Relaxed structures: Ge5SiN8

In Ge5SiN8, every Ge atom was replaced by Ti, Zr or Hf. Each began in the structure of Ge5SiN8, and the atoms and the lattice relaxed within its symmetry.

Ti5SiN8 (R-3m), held on the lattice of Ge5SiN8, relaxed in PBE (ABINIT):
{"group": "R-3m", "cell": {"a": 5.82, "c": 14.233}, "sites": [["N", "6c", 0, 0, 0.2444], ["N", "18h", 0.0305, 0.5152, 0.7473], ["Si", "3a", 0, 0, 0], ["Ti", "6c", 0, 0, 0.375], ["Ti", "9d", 0, 0.5, 0.5]]}
